Relaxed structures: PdNiP

The outermost plane of Ni on both faces of a (100) film of PdNiP was replaced by Mn, Co or Pt. The film has 24 atoms in its cell. They relaxed, at the in-plane lattice that an earlier step gave it.

A (100) film of PdNiP, about 14 Å thick (on the ordered crystal's own axes), relaxed in PBEsol:
24
Lattice="3.5743 0 0 0 5.878 0 0 0 25.5114" pbc="T T F"
P 1.787 4.533 6.337
Ni 0 5.729 6.603
Pd 1.787 2.223 6.932
P 0 1.346 8.199
Ni 1.787 5.826 8.306
Pd 0 3.697 8.526
Ni 0 0.066 10.078
P 1.787 4.503 10.065
Pd 1.787 2.177 10.199
P 0 1.387 11.874
Pd 0 3.697 11.89
Ni 1.787 5.855 11.859
Pd 1.787 2.181 13.622
P 1.787 4.491 13.637
Ni 0 0.023 13.652
Pd 0 3.701 15.313
P 0 1.375 15.447
Ni 1.787 5.812 15.433
Pd 1.787 2.181 16.986
Ni 0 0.052 17.206
P 1.787 4.532 17.312
Pd 0 3.655 18.579
Ni 1.787 0.149 18.909
P 0 1.345 19.174

A (100) film of PdNiP, about 14 Å thick (on the ordered crystal's own axes), with Mn for the outermost Ni, spin-polarized, relaxed in PBEsol:
24
Lattice="3.5743 0 0 0 5.878 0 0 0 25.8392" pbc="T T F"
P 1.787 4.473 6.477
Mn 0 5.849 6.571
Pd 1.787 2.199 7.12
P 0 1.342 8.385
Ni 1.787 5.784 8.431
Pd 0 3.722 8.674
Ni 0 0.058 10.236
P 1.787 4.503 10.224
Pd 1.787 2.176 10.371
P 0 1.387 12.031
Ni 1.787 5.857 12.022
Pd 0 3.706 12.059
Ni 0 0.021 13.817
Pd 1.787 2.172 13.78
P 1.787 4.491 13.808
Pd 0 3.702 15.468
P 0 1.375 15.615
Ni 1.787 5.82 15.604
Pd 1.787 2.157 17.166
Ni 0 0.094 17.408
P 1.787 4.536 17.454
Pd 0 3.679 18.72
Mn 1.787 0.029 19.268
P 0 1.405 19.363

A (100) film of PdNiP, about 14 Å thick (on the ordered crystal's own axes), with Co for the outermost Ni, relaxed in PBEsol:
24
Lattice="3.5743 0 0 0 5.878 0 0 0 25.8392" pbc="T T F"
P 1.787 4.567 6.583
Co 0 5.734 6.802
Pd 1.787 2.235 7.068
P 0 1.345 8.349
Ni 1.787 5.865 8.517
Pd 0 3.692 8.678
P 1.787 4.5 10.247
Ni 0 0.041 10.252
Pd 1.787 2.18 10.359
P 0 1.391 12.03
Ni 1.787 5.874 12.031
Pd 0 3.705 12.06
Ni 0 0.004 13.808
Pd 1.787 2.173 13.779
P 1.787 4.487 13.809
Pd 0 3.698 15.48
P 0 1.378 15.592
Ni 1.787 5.837 15.587
Pd 1.787 2.186 17.162
Ni 0 0.013 17.322
P 1.787 4.533 17.49
Pd 0 3.643 18.771
Co 1.787 0.144 19.037
P 0 1.311 19.257

A (100) film of PdNiP, about 14 Å thick (on the ordered crystal's own axes), with Pt for the outermost Ni, relaxed in PBEsol:
24
Lattice="3.5743 0 0 0 5.878 0 0 0 25.8392" pbc="T T F"
P 1.787 4.317 6.048
Pt 0 5.592 6.567
Pd 1.787 2.202 7.044
P 0 1.312 8.32
Ni 1.787 5.861 8.475
Pd 0 3.617 8.749
Ni 0 0.058 10.233
P 1.787 4.501 10.198
Pd 1.787 2.179 10.441
P 0 1.378 12.025
Ni 1.787 5.817 12.017
Pd 0 3.706 12.091
Pd 1.787 2.172 13.748
Ni 0 0.061 13.822
P 1.787 4.5 13.814
Pd 0 3.699 15.398
P 0 1.377 15.641
Ni 1.787 5.82 15.607
Pd 1.787 2.261 17.09
Ni 0 0.017 17.364
P 1.787 4.566 17.519
Pd 0 3.676 18.796
Pt 1.787 0.286 19.272
P 0 1.561 19.792
